Relaxed structures: WMoSe4

Sheets with different numbers of (100) layers were taken from layered WMoSe4, stacked as in the bulk. Indices refer to the conventional cell of the ordered crystal (C2/m). On the hexagonal axes of the simpler crystal in which Mo and W aren't told apart, (100) is of the type {0001}. Each sheet stands free in vacuum, and its atoms and in-plane lattice relaxed.

WMoSe4 (C2/m), relaxed in PBE+D3(BJ) (VASP):
{"group": "C2/m", "cell": {"a": 26.13, "b": 3.28, "c": 5.682, "beta": 102.56}, "sites": [["Mo", "4i", 0.125, 0.5, 0.2927], ["Se", "4i", 0.0591, 0, 0.3922], ["Se", "4i", 0.0592, 0.5, 0.8929], ["Se", "4i", 0.1909, 0.5, 0.0247], ["Se", "4i", 0.1909, 0, 0.5239], ["W", "4i", 0.125, 0, 0.7908]]}

A sheet of WMoSe4 (C2/m), 1 layer, relaxed in PBE+D3(BJ) (VASP):
6
Lattice="5.692 0 0 0 3.2854 0 0 0 16.3621" pbc="T T F"
Se 1.896 0 6.499
Se 4.746 1.643 6.5
W 3.79 0 8.181
Mo 0.954 1.643 8.181
Se 1.896 0 9.863
Se 4.746 1.643 9.862

A sheet of WMoSe4 (C2/m), 2 layers, relaxed in PBE+D3(BJ) (VASP):
12
Lattice="5.6871 0 0 0 3.2826 0 0 0 22.7386" pbc="T T F"
Se 1.894 0 6.489
Se 4.742 1.641 6.491
W 3.786 0 8.172
Mo 0.953 1.641 8.171
Se 1.894 0 9.853
Se 4.742 1.641 9.852
Se 3.789 0 12.887
Se 0.95 1.641 12.885
Mo 1.891 0 14.568
W 4.745 1.641 14.567
Se 3.789 0 16.248
Se 0.949 1.641 16.249
